Relaxed structures: NbS2I2

The amount of Te in a sheet of NbS2I2 was varied, by putting it in place of one I atom in cells of 30 and 10 atoms. In each cell the atoms and the in-plane lattice relaxed.

Te substituting for I in a sheet of NbS2I2, 8.33% Te, spin-polarized, relaxed in r2SCAN (VASP):
30
Lattice="10.1839 -5.8978 0 0.3062 12.2242 0 0 0 17.2235" pbc="T T F"
S 6.781 -0.053 6.589
S 3.506 6.012 6.573
S 10.387 6.179 6.588
I 3.18 0.796 6.936
I 10.079 0.873 6.919
I 6.02 3.292 6.935
I 6.8 7.016 6.909
I 2.696 9.323 6.926
Te 9.218 -2.76 7.012
S 2.689 4.597 7.742
S 9.578 4.748 7.746
S 5.938 -1.442 7.775
Nb 8.946 -5.18 8.629
Nb 1.236 -0.705 8.609
Nb 8.129 -0.626 8.62
Nb 5.657 0.858 8.615
Nb 4.84 5.471 8.607
Nb 2.365 6.896 8.601
S 7.826 1.71 9.445
S 0.928 1.603 9.453
S 4.52 7.774 9.455
I 7.767 -3.008 10.328
I 3.719 -0.638 10.291
I 4.476 3.046 10.273
I 0.441 5.383 10.289
I 7.305 5.531 10.288
I 1.191 9.087 10.278
S 0.125 0.199 10.649
S 6.999 0.324 10.644
S 3.704 6.366 10.631

Te substituting for I in a sheet of NbS2I2, 8.33% Te, spin-polarized, relaxed in PBEsol (Quantum ESPRESSO):
30
Lattice="10.0455 -5.8261 0 0.2559 11.9957 0 0 0 17.2235" pbc="T T F"
S 6.685 -0.066 6.595
S 3.433 5.904 6.579
S 10.201 6.046 6.6
I 9.921 0.837 6.944
I 6.667 6.866 6.945
Te 9.12 -2.735 7.037
I 3.131 0.78 6.964
I 5.916 3.217 6.959
I 2.625 9.152 6.954
S 2.6 4.476 7.744
S 5.833 -1.465 7.786
S 9.393 4.591 7.752
Nb 1.23 -0.702 8.609
Nb 8.026 -0.655 8.616
Nb 5.552 0.831 8.61
Nb 4.751 5.345 8.605
Nb 2.289 6.768 8.601
Nb 9.065 6.878 8.635
S 7.72 1.676 9.43
S 0.918 1.597 9.45
S 4.439 7.639 9.454
I 4.381 2.959 10.238
I 7.658 -2.991 10.293
I 3.659 -0.648 10.262
I 0.408 5.284 10.269
I 7.158 5.39 10.269
I 1.137 8.907 10.252
S 0.116 0.171 10.648
S 6.881 0.276 10.63
S 3.609 6.216 10.624

Te substituting for I in a sheet of NbS2I2, 25% Te, spin-polarized, relaxed in r2SCAN (VASP):
10
Lattice="6.8928 0.1039 0 -3.3262 5.9994 0 0 0 17.2235" pbc="T T F"
S 3.457 5.93 6.585
I 3.224 0.769 6.883
Te -0.967 3.13 7.002
S 2.627 4.522 7.761
Nb 5.651 0.818 8.622
Nb -2.077 5.244 8.609
S 0.942 1.59 9.405
I 4.444 2.974 10.308
I 0.393 5.325 10.303
S 0.139 0.215 10.639

Te substituting for I in a sheet of NbS2I2, 25% Te, spin-polarized, relaxed in PBEsol (Quantum ESPRESSO):
10
Lattice="6.7788 0.0462 0 -3.3199 5.9011 0 0 0 17.2235" pbc="T T F"
S 3.35 5.798 6.6
I 3.177 0.742 6.911
Te -0.961 3.09 7.009
S 2.512 4.375 7.78
Nb 5.54 0.763 8.629
Nb -2.069 5.144 8.604
S 0.939 1.58 9.394
I 4.34 2.857 10.267
I 0.331 5.202 10.291
S 0.135 0.185 10.633
